Crystal record: RuPtCuAl3 (Cmmm)

RuPtCuAl3 was modelled from Ru2CuAl3 (Cmmm) by making a 1 + 1 superlattice of Ru and Pt (001) planes.

VASP relaxed the cell in r2SCAN, with PBE PAW potentials (Al, Cu, Ru_pv, Pt), a 500 eV cutoff, Gaussian smearing of 0.1 eV. A copy was also relaxed with PBEsol (VASP) and the machine-learned potential PET-OMat-S.

Computing times, on virtual CPUs of a shared Intel Xeon server
Method | k-points | One run
r2SCAN (VASP) | 8×5×8 | not given
r2SCAN (GPAW) | 8×5×8 | 6 min on 8 CPUs
PBEsol (VASP) | 8×5×8 | not given
rMS-RPBEl (VASP) | 8×5×8 | not given
LAK (VASP) | 8×5×8 | not given
PET-OMat-S | n/a | under 1 s on 1 CPU
One run is the wall time to compute the 12-atom cell from scratch, at fixed geometry with those k-points, plus any analysis of its bands, orbitals and charges, which differs between methods.

A machine-learned potential finds that this structure, once disturbed, distorts and gains at least 6 meV per atom. The density of states is a broadened average over interpolated bands, and can be 20% or more from the value at the Fermi level itself.

Formation energy (eV/atom): r2SCAN gives −0.731, PBEsol gives −0.669, PET-OMat-S gives −0.662
Volume per atom (Å³): r2SCAN gives 13.48, PBEsol gives 13.43, PET-OMat-S gives 13.83
Density of states within 0.4 eV of E_F (states/eV per atom): r2SCAN gives 0.35, PBEsol gives 0.37

It has no band gap in r2SCAN.

At 0 K, PET-OMat-S finds it unstable against strain.

{"space_group": "Cmmm (No. 65)", "abc_angstrom": [4.26, 12.849, 5.91], "angles": [90, 90, 90], "sites": [["Al", "4l", 0, 0.5, 0.2575], ["Al", "8n", 0, 0.1681, 0.2583], ["Cu", "2a", 0, 0, 0], ["Cu", "2d", 0, 0, 0.5], ["Pt", "4i", 0, 0.3389, 0], ["Ru", "4j", 0, 0.3359, 0.5]]}